Orthorhombic Pb2SnTiO6 from first principles

Pb2SnTiO6 was derived from Pb2ZrTiO6 (Pmm2; itself made from PbTiO3 by substitution) by replacing Zr by Sn.

The geometry is from PBEsol (our DFT code, 420 eV cutoff) under symmetry constraints. Single-point runs followed with the hybrid HSE06 (VASP). Values from the machine-learned potential SevenNet-0 follow a separate relaxation.

Computing times, on virtual CPUs of a shared Intel Xeon (Granite Rapids) server
Method | k-points | One run
PBEsol (our DFT code) | 6×3×6 | 68 s on 1 CPU
r2SCAN (our DFT code) | 6×3×6 | 40 s on 1 CPU
HSE06 (VASP) | 3×2×3 | not given
SevenNet-0 | n/a | under 1 s on 1 CPU
One run is the wall time to compute the 10-atom cell from scratch, at fixed geometry with those k-points, plus any analysis of its bands, orbitals and charges, which differs between methods.

A machine-learned potential finds that this structure, once disturbed, distorts and gains at least 6 meV per atom. Spin-orbit coupling is left out of the properties listed below, though the crystal holds Pb.

data_Pb2SnTiO6
_symmetry_space_group_name_H-M 'Pmm2'
_symmetry_Int_Tables_number 25
_cell_length_a 3.995
_cell_length_b 7.927
_cell_length_c 4.15
_cell_angle_alpha 90
_cell_angle_beta 90
_cell_angle_gamma 90
loop_
_atom_site_label
_atom_site_fract_x
_atom_site_fract_y
_atom_site_fract_z
O1 0.5 0.259 0.5044
O2 0 0 0.5097
O3 0.5 0 0.9635
O4 0 0.5 0.5023
O5 0.5 0.5 0.997
Ti1 0.5 0.5 0.4227
Sn1 0.5 0 0.4465
Pb1 0 0.2568 0.8846

Property | Method and value
Band gap (eV) | PBEsol gives 2.15, HSE06 gives 3.42
Formation energy (eV/atom) | PBEsol gives −1.910, SevenNet-0 gives −1.883
Volume per atom (Å³) | PBEsol gives 13.14, SevenNet-0 gives 13.77
Harmonic-mean electron mass (m_e) | PBEsol gives 0.596
Harmonic-mean hole mass (m_e) | PBEsol gives 0.54
Highest TO phonon at Γ (cm⁻¹) | PBEsol gives 715, SevenNet-0 gives 682

In PBEsol the gap is direct; the valence edge is mainly O p and Pb s.

A sample of this composition has been made, with a cell that fits P4mm (Jaffe et al., 1955).

At 0 K, PBEsol finds it unstable, with imaginary vibration at the zone centre (down to 32i cm⁻¹).